Relaxed structures: Mg4MnSe2Te3

In Mg4MnSe2Te3, every Mn atom was replaced by Be or Hg. Each began in the structure of Mg4MnSe2Te3, and the atoms and the lattice relaxed within its symmetry.

Mg4MnSe2Te3 (Imm2), spin-polarized, not the ground state, relaxed in HSE06 (our DFT code):
{"group": "Imm2", "cell": {"a": 4.434, "b": 4.435, "c": 30.95}, "sites": [["Mg", "2a", 0, 0, 0.1967], ["Mg", "2a", 0, 0, 0.4108], ["Mg", "2a", 0, 0, 0.5888], ["Mg", "2a", 0, 0, 0.9998], ["Mn", "2a", 0, 0, 0.8039], ["Se", "2b", 0, 0.5, 0.5441], ["Se", "2b", 0, 0.5, 0.9555], ["Te", "2b", 0, 0.5, 0.1427], ["Te", "2b", 0, 0.5, 0.3568], ["Te", "2b", 0, 0.5, 0.751]]}

Mg4MnSe2Te3 (Imm2), spin-polarized, not the ground state, relaxed in r2SCAN+rVV10 (our DFT code):
{"group": "Imm2", "cell": {"a": 4.411, "b": 4.411, "c": 30.748}, "sites": [["Mg", "2a", 0, 0, 0.0005], ["Mg", "2a", 0, 0, 0.4113], ["Mg", "2a", 0, 0, 0.5895], ["Mg", "2a", 0, 0, 0.8028], ["Mn", "2a", 0, 0, 0.1959], ["Se", "2b", 0, 0.5, 0.5448], ["Se", "2b", 0, 0.5, 0.9561], ["Te", "2b", 0, 0.5, 0.1439], ["Te", "2b", 0, 0.5, 0.3571], ["Te", "2b", 0, 0.5, 0.7481]]}

Mg4MnSe2Te3 (Imm2), spin-polarized, not the ground state, relaxed in HSEsol (our DFT code):
{"group": "Imm2", "cell": {"a": 4.404, "b": 4.404, "c": 30.653}, "sites": [["Mg", "2a", 0, 0, 0.197], ["Mg", "2a", 0, 0, 0.4107], ["Mg", "2a", 0, 0, 0.5887], ["Mg", "2a", 0, 0, 0.9997], ["Mn", "2a", 0, 0, 0.804], ["Se", "2b", 0, 0.5, 0.5439], ["Se", "2b", 0, 0.5, 0.9554], ["Te", "2b", 0, 0.5, 0.1428], ["Te", "2b", 0, 0.5, 0.3564], ["Te", "2b", 0, 0.5, 0.7515]]}

Mg4MnSe2Te3 (Imm2), spin-polarized, not the ground state, relaxed in AM05 (SIESTA):
{"group": "Imm2", "cell": {"a": 4.433, "b": 4.434, "c": 31.089}, "sites": [["Mg", "2b", 0, 0.5, 0.1986], ["Mg", "2b", 0, 0.5, 0.4085], ["Mg", "2b", 0, 0.5, 0.5899], ["Mg", "2b", 0, 0.5, 0.9992], ["Mn", "2b", 0, 0.5, 0.8038], ["Se", "2a", 0, 0, 0.5443], ["Se", "2a", 0, 0, 0.954], ["Te", "2a", 0, 0, 0.1442], ["Te", "2a", 0, 0, 0.3538], ["Te", "2a", 0, 0, 0.7536]]}

Mg4BeSe2Te3 (Imm2), relaxed in PBEsol (our DFT code):
{"group": "Imm2", "cell": {"a": 4.256, "b": 4.258, "c": 30.888}, "sites": [["Be", "2b", 0, 0.5, 0.1963], ["Mg", "2b", 0, 0.5, 0.0027], ["Mg", "2b", 0, 0.5, 0.4081], ["Mg", "2b", 0, 0.5, 0.5972], ["Mg", "2b", 0, 0.5, 0.7957], ["Se", "2a", 0, 0, 0.5499], ["Se", "2a", 0, 0, 0.9556], ["Te", "2a", 0, 0, 0.1541], ["Te", "2a", 0, 0, 0.3519], ["Te", "2a", 0, 0, 0.7386]]}

Mg4BeSe2Te3 (Imm2), relaxed in r2SCAN (our DFT code):
{"group": "Imm2", "cell": {"a": 4.283, "b": 4.284, "c": 30.91}, "sites": [["Be", "2b", 0, 0.5, 0.1962], ["Mg", "2b", 0, 0.5, 0.0026], ["Mg", "2b", 0, 0.5, 0.4084], ["Mg", "2b", 0, 0.5, 0.5966], ["Mg", "2b", 0, 0.5, 0.7962], ["Se", "2a", 0, 0, 0.5495], ["Se", "2a", 0, 0, 0.9557], ["Te", "2a", 0, 0, 0.1532], ["Te", "2a", 0, 0, 0.3523], ["Te", "2a", 0, 0, 0.7393]]}

Mg4BeSe2Te3 (Imm2), relaxed in HSEsol (our DFT code):
{"group": "Imm2", "cell": {"a": 4.244, "b": 4.246, "c": 30.772}, "sites": [["Be", "2a", 0, 0, 0.1963], ["Mg", "2a", 0, 0, 0.0027], ["Mg", "2a", 0, 0, 0.4082], ["Mg", "2a", 0, 0, 0.597], ["Mg", "2a", 0, 0, 0.7958], ["Se", "2b", 0, 0.5, 0.5498], ["Se", "2b", 0, 0.5, 0.9556], ["Te", "2b", 0, 0.5, 0.1538], ["Te", "2b", 0, 0.5, 0.352], ["Te", "2b", 0, 0.5, 0.7389]]}

Mg4HgSe2Te3 (Imm2), relaxed in PBEsol (our DFT code):
{"group": "Imm2", "cell": {"a": 4.465, "b": 4.466, "c": 30.582}, "sites": [["Hg", "2a", 0, 0, 0.1958], ["Mg", "2a", 0, 0, 0.4123], ["Mg", "2a", 0, 0, 0.5873], ["Mg", "2a", 0, 0, 0.8047], ["Mg", "2a", 0, 0, 0.9998], ["Se", "2b", 0, 0.5, 0.5433], ["Se", "2b", 0, 0.5, 0.9563], ["Te", "2b", 0, 0.5, 0.1406], ["Te", "2b", 0, 0.5, 0.3586], ["Te", "2b", 0, 0.5, 0.7511]]}

Mg4HgSe2Te3 (Imm2), relaxed in r2SCAN (our DFT code):
{"group": "Imm2", "cell": {"a": 4.474, "b": 4.475, "c": 30.872}, "sites": [["Hg", "2a", 0, 0, 0.1959], ["Mg", "2a", 0, 0, 0.4123], ["Mg", "2a", 0, 0, 0.5871], ["Mg", "2a", 0, 0, 0.8051], ["Mg", "2a", 0, 0, 0.9997], ["Se", "2b", 0, 0.5, 0.5431], ["Se", "2b", 0, 0.5, 0.9562], ["Te", "2b", 0, 0.5, 0.1401], ["Te", "2b", 0, 0.5, 0.3588], ["Te", "2b", 0, 0.5, 0.7518]]}

Mg4HgSe2Te3 (Imm2), relaxed in r2SCAN+rVV10 (our DFT code):
{"group": "Imm2", "cell": {"a": 4.458, "b": 4.46, "c": 30.682}, "sites": [["Hg", "2b", 0, 0.5, 0.1958], ["Mg", "2b", 0, 0.5, 0.4124], ["Mg", "2b", 0, 0.5, 0.587], ["Mg", "2b", 0, 0.5, 0.805], ["Mg", "2b", 0, 0.5, 0.9997], ["Se", "2a", 0, 0, 0.5431], ["Se", "2a", 0, 0, 0.9563], ["Te", "2a", 0, 0, 0.1401], ["Te", "2a", 0, 0, 0.3588], ["Te", "2a", 0, 0, 0.7517]]}

Mg4HgSe2Te3 (Imm2), relaxed in HSEsol (our DFT code):
{"group": "Imm2", "cell": {"a": 4.443, "b": 4.445, "c": 30.537}, "sites": [["Hg", "2a", 0, 0, 0.1958], ["Mg", "2a", 0, 0, 0.4121], ["Mg", "2a", 0, 0, 0.5876], ["Mg", "2a", 0, 0, 0.8046], ["Mg", "2a", 0, 0, 0.9998], ["Se", "2b", 0, 0.5, 0.5435], ["Se", "2b", 0, 0.5, 0.9563], ["Te", "2b", 0, 0.5, 0.1409], ["Te", "2b", 0, 0.5, 0.3584], ["Te", "2b", 0, 0.5, 0.751]]}

Mg4HgSe2Te3 (Imm2), relaxed in AM05 (SIESTA):
{"group": "Imm2", "cell": {"a": 4.487, "b": 4.488, "c": 31.132}, "sites": [["Hg", "2b", 0, 0.5, 0.196], ["Mg", "2b", 0, 0.5, 0.4115], ["Mg", "2b", 0, 0.5, 0.5881], ["Mg", "2b", 0, 0.5, 0.8045], ["Mg", "2b", 0, 0.5, 0.9999], ["Se", "2a", 0, 0, 0.5438], ["Se", "2a", 0, 0, 0.956], ["Te", "2a", 0, 0, 0.1413], ["Te", "2a", 0, 0, 0.358], ["Te", "2a", 0, 0, 0.7509]]}

Mg4HgSe2Te3 (Imm2), held on the lattice of Mg4MnSe2Te3, relaxed in HSE06 (our DFT code):
{"group": "Imm2", "cell": {"a": 4.433, "b": 4.433, "c": 30.966}, "sites": [["Hg", "2b", 0, 0.5, 0.804], ["Mg", "2b", 0, 0.5, 0.0003], ["Mg", "2b", 0, 0.5, 0.1951], ["Mg", "2b", 0, 0.5, 0.4125], ["Mg", "2b", 0, 0.5, 0.5881], ["Se", "2a", 0, 0, 0.544], ["Se", "2a", 0, 0, 0.9566], ["Te", "2a", 0, 0, 0.1416], ["Te", "2a", 0, 0, 0.3594], ["Te", "2a", 0, 0, 0.7484]]}

Mg4HgSe2Te3 (Imm2), held on the lattice of Mg4MnSe2Te3, relaxed in PBEsol (our DFT code):
{"group": "Imm2", "cell": {"a": 4.403, "b": 4.404, "c": 30.638}, "sites": [["Hg", "2a", 0, 0, 0.8041], ["Mg", "2a", 0, 0, 0.0002], ["Mg", "2a", 0, 0, 0.1952], ["Mg", "2a", 0, 0, 0.4126], ["Mg", "2a", 0, 0, 0.5878], ["Se", "2b", 0, 0.5, 0.5438], ["Se", "2b", 0, 0.5, 0.9566], ["Te", "2b", 0, 0.5, 0.1415], ["Te", "2b", 0, 0.5, 0.3593], ["Te", "2b", 0, 0.5, 0.7487]]}

Mg4HgSe2Te3 (Imm2), held on the lattice of Mg4MnSe2Te3, relaxed in r2SCAN (our DFT code):
{"group": "Imm2", "cell": {"a": 4.427, "b": 4.427, "c": 30.897}, "sites": [["Hg", "2b", 0, 0.5, 0.8041], ["Mg", "2b", 0, 0.5, 0.0003], ["Mg", "2b", 0, 0.5, 0.1949], ["Mg", "2b", 0, 0.5, 0.4129], ["Mg", "2b", 0, 0.5, 0.5878], ["Se", "2a", 0, 0, 0.5438], ["Se", "2a", 0, 0, 0.9569], ["Te", "2a", 0, 0, 0.1413], ["Te", "2a", 0, 0, 0.3599], ["Te", "2a", 0, 0, 0.7481]]}

Mg4HgSe2Te3 (Imm2), held on the lattice of Mg4MnSe2Te3, relaxed in HSEsol (our DFT code):
{"group": "Imm2", "cell": {"a": 4.404, "b": 4.404, "c": 30.657}, "sites": [["Hg", "2a", 0, 0, 0.8041], ["Mg", "2a", 0, 0, 0.0002], ["Mg", "2a", 0, 0, 0.1954], ["Mg", "2a", 0, 0, 0.4123], ["Mg", "2a", 0, 0, 0.588], ["Se", "2b", 0, 0.5, 0.5439], ["Se", "2b", 0, 0.5, 0.9565], ["Te", "2b", 0, 0.5, 0.1417], ["Te", "2b", 0, 0.5, 0.359], ["Te", "2b", 0, 0.5, 0.749]]}
